Crystal record: YSc3S4 (Pm-3m)

This crystal was modelled from YS (Fm-3m) by replacing 75% of the Y by Sc in an ordered pattern.

Structure relaxed by PBEsol in the program VASP. Relaxed separately: the machine-learned potential PET-OMAD-S.

Computing times, on virtual CPUs of a shared Intel Xeon server
Method | k-points | One run
PBEsol (VASP) | 7×7×7 | not given
r2SCAN (GPAW) | 7×7×7 | 4.9 min on 2 CPUs
PET-OMAD-S | n/a | under 1 s on 1 CPU
One run is the wall time to compute the 8-atom cell from scratch, at fixed geometry with those k-points, plus any analysis of its bands, orbitals and charges, which differs between methods.

PBEsol: This metal's shear constants change too much with the k-mesh or smearing to give. The formation energy's elemental references include the S8 molecule. The thermal expansion is from quasi-harmonic theory to first order, for the perfect crystal. Against 85 measured crystals, PBEsol's mean coefficient was typically 8% off in insulators and 12% in metals, mostly too low, and one time in ten a quarter off or more. The phonons were computed in supercells, with k-meshes of their own and a smearing of 0.3 eV. The learned potential's expansion is only a rough guide: typically 10% off PBEsol's, and at times a third or more. A metal's electrons add a small part, which the learned potential leaves out. The heat capacity is that of harmonic phonons and any free electrons at the static lattice, with the work of expansion. Against 97 measured crystals, PBEsol's heat capacity was typically 1.5% off, and one time in ten 5% or more.

Formation energy (eV/atom): PBEsol gives −2.001, PET-OMAD-S gives −2.032
Volume per atom (Å³): PBEsol gives 18.04, PET-OMAD-S gives 17.98
Mean linear thermal expansion coefficient at 300 K (10⁻⁶/K): PBEsol gives 12.7, PET-OMAD-S gives 12.2
Heat capacity at constant pressure at 300 K (J/(K·mol of atoms)): PBEsol gives 23.4, PET-OMAD-S gives 22.9

It has no band gap in PBEsol, and the states at the Fermi level are mainly Sc d.

At 0 K, PBEsol finds no imaginary vibration at the zone centre. Its PBEsol energy of mixing from YS and ScS in the Fm-3m structure is +33 meV/atom.

data_YSc3S4
_symmetry_space_group_name_H-M 'Pm-3m'
_symmetry_Int_Tables_number 221
_cell_length_a 5.246
_cell_length_b 5.246
_cell_length_c 5.246
_cell_angle_alpha 90
_cell_angle_beta 90
_cell_angle_gamma 90
loop_
_atom_site_label
_atom_site_fract_x
_atom_site_fract_y
_atom_site_fract_z
S1 0 0 0.5
S2 0.5 0.5 0.5
Sc1 0 0.5 0.5
Y1 0 0 0